Relaxed structures: BaAg2AlS4

In BaAg2AlS4, every Ag atom was replaced by Li or Cu. Each began in the structure of BaAg2AlS4, and the atoms and the lattice relaxed within its symmetry.

BaAg2AlS4 (I222), relaxed in PBEsol (our DFT code):
{"group": "I222", "cell": {"a": 6.631, "b": 6.819, "c": 7.776}, "sites": [["Ag", "4i", 0, 0, 0.3019], ["Al", "2d", 0, 0.5, 0], ["Ba", "2b", 0, 0.5, 0.5], ["S", "8k", 0.1955, 0.3038, 0.1643]]}

BaAg2AlS4 (I222), relaxed in vdW-DF2 (VASP):
{"group": "I222", "cell": {"a": 6.965, "b": 7.092, "c": 8.144}, "sites": [["Ag", "4i", 0, 0, 0.2776], ["Al", "2d", 0, 0.5, 0], ["Ba", "2b", 0, 0.5, 0.5], ["S", "8k", 0.1911, 0.3104, 0.1585]]}

BaAg2AlS4 (I222), relaxed in r2SCAN+SOC (our DFT code):
{"group": "I222", "cell": {"a": 6.715, "b": 6.911, "c": 7.904}, "sites": [["Ag", "4i", 0, 0, 0.2995], ["Al", "2d", 0, 0.5, 0], ["Ba", "2b", 0, 0.5, 0.5], ["S", "8k", 0.1939, 0.3074, 0.1613]]}

BaAg2AlS4 (I222), relaxed in HSE06 (our DFT code):
{"group": "I222", "cell": {"a": 6.723, "b": 6.908, "c": 7.919}, "sites": [["Ag", "4i", 0, 0, 0.2901], ["Al", "2d", 0, 0.5, 0], ["Ba", "2b", 0, 0.5, 0.5], ["S", "8k", 0.1934, 0.3084, 0.162]]}

BaAg2AlS4 (I222), relaxed in vdW-DF-C09 (SIESTA):
{"group": "I222", "cell": {"a": 6.715, "b": 6.893, "c": 7.7}, "sites": [["Ag", "4i", 0, 0, 0.3022], ["Al", "2d", 0, 0.5, 0], ["Ba", "2b", 0, 0.5, 0.5], ["S", "8k", 0.1958, 0.3013, 0.1638]]}

BaLi2AlS4 (started in I222), relaxed in PBEsol (our DFT code):
{"group": "I-42m", "cell": {"a": 6.631, "c": 7.858}, "sites": [["Al", "2b", 0, 0, 0.5], ["Ba", "2a", 0, 0, 0], ["Li", "4d", 0, 0.5, 0.25], ["S", "8i", 0.1974, 0.1974, 0.3372]]}

BaLi2AlS4 (I222), relaxed in r2SCAN+SOC (our DFT code):
{"group": "I222", "cell": {"a": 6.678, "b": 6.679, "c": 8.066}, "sites": [["Al", "2b", 0, 0.5, 0.5], ["Ba", "2d", 0, 0.5, 0], ["Li", "4i", 0, 0, 0.2501], ["S", "8k", 0.1951, 0.3047, 0.3406]]}

BaLi2AlS4 (I222), relaxed in HSE06 (our DFT code):
{"group": "I222", "cell": {"a": 6.666, "b": 6.67, "c": 8.033}, "sites": [["Al", "2b", 0, 0.5, 0.5], ["Ba", "2d", 0, 0.5, 0], ["Li", "4i", 0, 0, 0.2499], ["S", "8k", 0.1955, 0.3045, 0.3403]]}

BaLi2AlS4 (I222), relaxed in vdW-DF-C09 (SIESTA):
{"group": "I222", "cell": {"a": 6.718, "b": 6.718, "c": 7.794}, "sites": [["Al", "2b", 0, 0.5, 0.5], ["Ba", "2d", 0, 0.5, 0], ["Li", "4i", 0, 0, 0.2502], ["S", "8k", 0.1988, 0.301, 0.3371]]}

BaCu2AlS4 (I-42m), relaxed in vdW-DF2 (VASP):
{"group": "I-42m", "cell": {"a": 6.613, "c": 8.418}, "sites": [["Al", "2b", 0, 0, 0.5], ["Ba", "2a", 0, 0, 0], ["Cu", "4d", 0, 0.5, 0.25], ["S", "8i", 0.1956, 0.1956, 0.3366]]}

BaCu2AlS4 (I-42m), relaxed in r2SCAN+SOC (our DFT code):
{"group": "I-42m", "cell": {"a": 6.395, "c": 8.213}, "sites": [["Al", "2b", 0, 0, 0.5], ["Ba", "2a", 0, 0, 0], ["Cu", "4d", 0, 0.5, 0.25], ["S", "8i", 0.1974, 0.1974, 0.3321]]}

BaCu2AlS4 (I-42m), relaxed in HSE06 (our DFT code):
{"group": "I-42m", "cell": {"a": 6.435, "c": 8.144}, "sites": [["Al", "2b", 0, 0, 0.5], ["Ba", "2a", 0, 0, 0], ["Cu", "4d", 0, 0.5, 0.25], ["S", "8i", 0.1969, 0.1969, 0.3315]]}

BaCu2AlS4 (started in I-42m), relaxed in vdW-DF-C09 (SIESTA):
{"group": "I222", "cell": {"a": 6.429, "b": 6.435, "c": 7.984}, "sites": [["Al", "2b", 0, 0.5, 0.5], ["Ba", "2d", 0, 0.5, 0], ["Cu", "4i", 0, 0, 0.249], ["S", "8k", 0.2003, 0.2997, 0.3286]]}

BaLi2AlS4 (I222), held on the lattice of BaAg2AlS4, relaxed in r2SCAN (our DFT code):
{"group": "I222", "cell": {"a": 6.716, "b": 6.914, "c": 7.901}, "sites": [["Al", "2d", 0, 0.5, 0], ["Ba", "2b", 0, 0.5, 0.5], ["Li", "4i", 0, 0, 0.253], ["S", "8k", 0.1948, 0.3055, 0.1585]]}

BaLi2AlS4 (I222), held on the lattice of BaAg2AlS4, relaxed in PBEsol (our DFT code):
{"group": "I222", "cell": {"a": 6.631, "b": 6.819, "c": 7.776}, "sites": [["Al", "2d", 0, 0.5, 0], ["Ba", "2b", 0, 0.5, 0.5], ["Li", "4i", 0, 0, 0.2525], ["S", "8k", 0.1964, 0.3024, 0.1617]]}

BaLi2AlS4 (I222), held on the lattice of BaAg2AlS4, relaxed in r2SCAN+SOC (our DFT code):
{"group": "I222", "cell": {"a": 6.714, "b": 6.912, "c": 7.904}, "sites": [["Al", "2d", 0, 0.5, 0], ["Ba", "2b", 0, 0.5, 0.5], ["Li", "4i", 0, 0, 0.2529], ["S", "8k", 0.1948, 0.3055, 0.1585]]}

BaLi2AlS4 (I222), held on the lattice of BaAg2AlS4, relaxed in HSE06 (our DFT code):
{"group": "I222", "cell": {"a": 6.727, "b": 6.902, "c": 7.92}, "sites": [["Al", "2d", 0, 0.5, 0], ["Ba", "2b", 0, 0.5, 0.5], ["Li", "4i", 0, 0, 0.2532], ["S", "8k", 0.1944, 0.3056, 0.1587]]}

BaLi2AlS4 (I222), held on the lattice of BaAg2AlS4, relaxed in vdW-DF-C09 (SIESTA):
{"group": "I222", "cell": {"a": 6.715, "b": 6.892, "c": 7.699}, "sites": [["Al", "2d", 0, 0.5, 0], ["Ba", "2b", 0, 0.5, 0.5], ["Li", "4i", 0, 0, 0.2531], ["S", "8k", 0.1984, 0.3012, 0.1621]]}
